Computed properties of In2AlAs3 (I4/mmm)

This crystal was modelled from In2GaAs3 (I4/mmm; itself made from InAs by substitution) by replacing Ga by Al.

How was it computed?
r2SCAN: meta-GGA DFT (our DFT code), gave the structure
HSE06: hybrid DFT (our DFT code), relaxed for itself
PBEsol: plane-wave DFT (our DFT code), relaxed for itself
PET-MAD-S 1.6: machine-learned potential, relaxed for itself

Computing times, on virtual CPUs of a shared AMD EPYC server
Method | k-points | One run
r2SCAN (our DFT code) | 10×10×10 | 52 s on 1 CPU
r2SCAN (VASP) | 10×10×10 | not given
PBEsol (our DFT code) | 10×10×10 | 40 s on 1 CPU
r2SCAN+rVV10 (our DFT code) | 10×10×10 | 37 s on 1 CPU
TM (VASP) | 10×10×10 | not given
HSE06 (our DFT code) | 8×8×8 | 51 s on 8 CPUs
PET-MAD-S 1.6 | n/a | under 1 s on 1 CPU
One run is the wall time to compute the 6-atom cell from scratch, at fixed geometry with those k-points, plus any analysis of its bands, orbitals and charges, which differs between methods.

A machine-learned potential finds that this structure, once disturbed, distorts and gains at least 20 meV per atom. HSE06 tends to make a metal's bands too wide and its moments too large, so a GGA is often nearer to measurement. The density of states is a broadened average over interpolated bands, and can be 20% or more from the value at the Fermi level itself.

Where are the atoms?
The crystal is tetragonal, I4/mmm (No. 139), with a = 3.927 Å, c = 16.718 Å. Its sites are Al 2b (0, 0, 1/2); As 2a (0, 0, 0), 4e (0, 0, 0.3422); In 4e (0, 0, 0.1674).

What does the calculation predict?
Property | r2SCAN | HSE06 | PBEsol | PET-MAD-S 1.6
Formation energy (eV/atom) | −0.158 | −0.111 | −0.088 | −0.151
Volume per atom (Å³) | 21.48 | 21.32 | 21.15 | 21.43
Bulk modulus (GPa) | n/a | n/a | 76 | 70
Density of states at E_F (states/eV per atom) | 0.47 | 0.42 | 0.50 | n/a
Shear modulus (GPa) | n/a | n/a | 27 | 38
Debye temperature from elasticity (K) | n/a | n/a | 252 | 293

It has no band gap in r2SCAN, and the states at the Fermi level are mainly As p. It has none in HSE06 either. The tight-binding model GFN1-xTB has no result, as it failed a test of convergence.

What is known of its stability?
At 0 K, PBEsol finds no imaginary vibration at the zone centre, though HSE06 finds it unstable, with imaginary vibration at the zone centre (down to 73i cm⁻¹).